Relaxed structures: YNi2B2C

The amount of Cu in YNi2B2C was varied, by putting it in place of one Ni atom in cells of 30 and 12 atoms. In each cell the atoms and the lattice relaxed.

Cu substituting for Ni in YNi2B2C (I4/mmm), 10% Cu, relaxed in PBEsol (VASP):
{"group": "I-4", "cell": {"a": 7.845, "c": 10.358}, "sites": [["B", "4e", 0, 0, 0.1443], ["B", "8g", 0.1003, 0.2997, 0.6462], ["B", "8g", 0.1033, 0.2932, 0.3587], ["C", "2a", 0, 0, 0], ["C", "8g", 0.0998, 0.3005, 0.5019], ["Cu", "2c", 0, 0.5, 0.25], ["Ni", "2d", 0, 0.5, 0.75], ["Ni", "8g", 0.0993, 0.799, 0.2498], ["Ni", "8g", 0.0997, 0.8002, 0.75], ["Y", "2b", 0, 0, 0.5], ["Y", "8g", 0.1005, 0.2992, 0.9981]]}

Cu substituting for Ni in YNi2B2C (I4/mmm), 10% Cu, relaxed in PBE (CP2K):
{"group": "I-4", "cell": {"a": 7.931, "c": 10.455}, "sites": [["B", "4e", 0, 0, 0.1428], ["B", "8g", 0.1005, 0.2999, 0.6448], ["B", "8g", 0.1035, 0.2928, 0.3603], ["C", "2a", 0, 0, 0], ["C", "8g", 0.0998, 0.3004, 0.5019], ["Cu", "2c", 0, 0.5, 0.25], ["Ni", "2d", 0, 0.5, 0.75], ["Ni", "8g", 0.0993, 0.7991, 0.2498], ["Ni", "8g", 0.0997, 0.8003, 0.7499], ["Y", "2b", 0, 0, 0.5], ["Y", "8g", 0.1005, 0.2991, 0.9978]]}

Cu substituting for Ni in YNi2B2C (I4/mmm), 25% Cu, relaxed in PBEsol (VASP):
12
Lattice="-3.5046 3.5046 0 -3.5043 -3.5043 0 1.7521 1.7521 5.2416" pbc="T T T"
Y -1.759 -1.745 0
C -3.507 0.003 0
Y -1.746 1.746 0
C -3.502 3.502 0
B -3.507 -0.062 1.483
B 0.002 0.062 1.483
Ni -1.752 0 2.621
Cu -3.504 1.752 2.621
Ni 0 1.752 2.621
Ni -1.752 3.504 2.621
B -1.814 -1.754 3.759
B -1.691 1.755 3.759

Cu substituting for Ni in YNi2B2C (I4/mmm), 25% Cu, relaxed in r2SCAN (VASP):
12
Lattice="-3.5212 3.5212 0 -3.5198 -3.5198 0 1.7599 1.7599 5.294" pbc="T T T"
Y -1.765 -1.755 0
C -3.521 0.001 0
Y -1.756 1.756 0
C -3.521 3.521 0
B -3.525 -0.068 1.481
B 0.005 0.068 1.481
Ni -1.76 0 2.647
Cu -3.521 1.761 2.647
Ni 0 1.76 2.647
Ni -1.761 3.521 2.647
B -1.828 -1.764 3.813
B -1.692 1.765 3.813

Cu substituting for Ni in YNi2B2C (I4/mmm), 25% Cu, relaxed in PBE (CP2K):
12
Lattice="-3.5447 3.5447 0 -3.5441 -3.5441 0 1.772 1.772 5.2919" pbc="T T T"
Y -1.779 -1.765 0
C -3.547 0.002 0
Y -1.766 1.766 0
C -3.543 3.543 0
B -3.549 -0.067 1.48
B 0.004 0.067 1.48
Ni -1.772 0 2.646
Cu -3.545 1.772 2.646
Ni 0 1.772 2.646
Ni -1.772 3.545 2.646
B -1.839 -1.776 3.812
B -1.705 1.777 3.812
